Orthorhombic BaPb5HfO8 from first principles

This crystal was built from Ba6HfO8 (Fm-3m) by replacing 83.3% of the Ba by Pb in an ordered pattern.

We optimised the atoms and lattice with plane-wave HSE06 in VASP, keeping the symmetry. For comparison we relaxed it with r2SCAN (VASP) and the machine-learned potential SevenNet-0.

Computing times, on virtual CPUs of a shared Intel Xeon server
Method | k-points | One run
HSE06 (VASP) | 2×2×2 | 7 min on 16 CPUs
r2SCAN (VASP) | 4×4×4 | 4.9 min on 4 CPUs
HLE17 (VASP) | 4×4×4 | 30 min on 2 CPUs
SevenNet-0 | n/a | under 1 s on 1 CPU
One run is the wall time to compute the 15-atom cell from scratch, at fixed geometry with those k-points, plus any analysis of its bands, orbitals and charges, which differs between methods. Semilocal runs correct the energies, forces and stresses of HSE06 (VASP) for a coarse k-mesh, and a single run's time leaves them out.

A machine-learned potential finds that this structure, once disturbed, distorts and gains at least 80 meV per atom. Spin-orbit coupling is left out of the properties listed below, though the crystal holds Pb. The HSE06 k-mesh is coarse, which can put its gap about 0.05 eV off.

The crystal is orthorhombic (Immm). Its primitive cell in extended XYZ format, in Å:
15
Lattice="0 5.1061 5.1061 5.1769 -0.0558 5.1619 5.1769 5.1619 -0.0558" pbc="T T T"
O 2.568 2.553 2.553
O 7.786 7.659 7.659
O 2.13 5.106 5.106
O 8.224 5.106 5.106
O 5.177 2.051 5.159
O 5.177 8.161 5.054
O 5.177 5.159 2.051
O 5.177 5.054 8.161
Pb 0 2.553 2.553
Pb 2.588 5.134 2.525
Pb 2.588 -0.028 2.581
Pb 2.588 2.525 5.134
Pb 2.588 2.581 -0.028
Ba 5.177 2.553 2.553
Hf 0 0 0

Property | HSE06 | r2SCAN | SevenNet-0
Band gap (eV) | 1.68 | 1.23 | n/a
Formation energy (eV/atom) | −1.656 | −1.857 | −1.692
Volume per atom (Å³) | 18.39 | 18.46 | 19.08
Bulk modulus (GPa) | n/a | n/a | 81
Harmonic-mean electron mass (m_e) | n/a | 0.252 | n/a

In HSE06 the gap is indirect; the valence edge is mainly O p and Pb s; the conduction edge is mainly Pb p.

At 0 K, SevenNet-0 finds it unstable, with imaginary vibration at the zone centre (down to 241i cm⁻¹).